Relaxed structures: Na2SO4

One point defect at a time was put into Na2SO4: S vacancy; O interstitial; H interstitial. The perfect cell has 28 atoms. Its lattice was held, and the atoms relaxed.

Na2SO4 (Fddd), relaxed in PBE (Quantum ESPRESSO):
{"group": "Fddd", "origin": 2, "cell": {"a": 5.954, "b": 9.991, "c": 12.517}, "sites": [["Na", "16f", 0.125, 0.3107, 0.125], ["O", "32h", 0.0206, 0.2864, 0.9427], ["S", "8b", 0.125, 0.125, 0.625]]}

A neutral S vacancy in Na2SO4 (Fddd), 28-atom cell, spin-polarized, relaxed in PBE (Quantum ESPRESSO):
{"group": "C222", "cell": {"a": 9.991, "b": 12.517, "c": 5.954}, "sites": [["Na", "4e", 0.1803, 0, 0], ["Na", "4f", 0.193, 0.5, 0.5], ["Na", "8l", 0.0614, 0.2491, 0.2548], ["O", "8l", 0.0757, 0.0582, 0.3714], ["O", "8l", 0.0889, 0.4323, 0.1455], ["O", "8l", 0.16, 0.1837, 0.9022], ["O", "8l", 0.1631, 0.3186, 0.6095], ["S", "2b", 0, 0.5, 0], ["S", "4k", 0.25, 0.25, 0.7562]]}

A neutral O interstitial in Na2SO4 (Fddd), 28-atom cell, relaxed in PBE (Quantum ESPRESSO):
29
Lattice="-5.9539 0 0 0 -4.9957 -6.2587 0 -4.9957 6.2587" pbc="T T T"
O -5.444 -6.769 -3.996
O -0.648 -3.369 -3.987
Na -1.697 -5.778 -3.175
Na -4.6 -4.434 -3.064
S -1.54 -2.529 -3.124
O -2.439 -3.435 -2.337
O -3.811 -6.625 -2.22
O -0.302 -5.33 -1.287
O -1.158 -6.506 -1.07
O -3.824 -0.897 -0.854
O -2.162 -9.071 -0.831
O -4.829 -3.715 -0.458
S -2.993 -9.985 0.001
Na -0.022 -8.181 -0.033
Na -2.766 -3.013 0.021
Na -5.886 -1.604 0.016
Na -3.042 -6.893 0.052
S -5.726 -4.744 0.091
O -5.052 -5.831 0.825
O -0.902 -4.178 0.843
O -2.086 -0.858 0.83
O -3.897 -9.162 0.875
O -2.378 -6.591 2.311
O -3.507 -3.32 2.298
S -4.519 -2.579 3.125
Na -4.473 -5.743 3.168
Na -1.513 -4.336 3.186
O -5.3 -3.601 3.899
O -0.684 -6.686 4.045
